Sb4AlP4As (I-4m2)

Sb4AlP4As was built from In4AlP4As (I-4m2; itself made from InP by substitution) by replacing In by Sb.

How was it computed?
r2SCAN: meta-GGA DFT (our DFT code), gave the structure
PBEsol: plane-wave DFT (our DFT code), relaxed for itself
PET-OMAD-S: machine-learned potential, relaxed for itself

Computing times, on virtual CPUs of a shared AMD EPYC server
Method | k-points | One run
r2SCAN (our DFT code) | 7×7×7 | 97 s on 1 CPU
r2SCAN (VASP) | 7×7×7 | not given
PBEsol (our DFT code) | 7×7×7 | 59 s on 1 CPU
SCAN+rVV10 (VASP) | 7×7×7 | not given
r2SCAN+rVV10 (our DFT code) | 7×7×7 | 64 s on 1 CPU
HSE06 (our DFT code) | 7×7×7 | 54 s on 12 CPUs
PET-OMAD-S | n/a | under 1 s on 1 CPU
One run is the wall time to compute the 10-atom cell from scratch, at fixed geometry with those k-points, plus any analysis of its bands, orbitals and charges, which differs between methods.

The cell's proportions changed by 32% as it relaxed. A machine-learned potential finds that this structure, once disturbed, distorts and gains at least 201 meV per atom. The formation energy's elemental references include orthorhombic P. The density of states is a broadened average over interpolated bands, and can be 20% or more from the value at the Fermi level itself.

Where are the atoms?
data_Sb4AlP4As
_symmetry_space_group_name_H-M 'I-4m2'
_symmetry_Int_Tables_number 119
_cell_length_a 3.876
_cell_length_b 3.876
_cell_length_c 35.695
_cell_angle_alpha 90
_cell_angle_beta 90
_cell_angle_gamma 90
loop_
_atom_site_label
_atom_site_fract_x
_atom_site_fract_y
_atom_site_fract_z
Al1 0 0 0
P1 0.5 0 0.1445
P2 0 0.5 0.0378
As1 0 0.5 0.25
Sb1 0 0 0.4117
Sb2 0 0 0.1949

What does the calculation predict?
Property | r2SCAN | PBEsol | PET-OMAD-S
Formation energy (eV/atom) | 0.218 | 0.224 | 0.264
Volume per atom (Å³) | 26.82 | 26.08 | 26.22
Density of states at E_F (states/eV per atom) | 0.33 | 0.36 | n/a
Highest phonon at Γ (cm⁻¹) | 420 | 419 | 411

It has no band gap in r2SCAN, and the states at the Fermi level are mainly Sb p and P p. It has none in HSE06 either.

What is known of its stability?
At 0 K, r2SCAN finds it unstable, with imaginary vibration at the zone centre (down to 50i cm⁻¹). In r2SCAN it is unstable against its elements.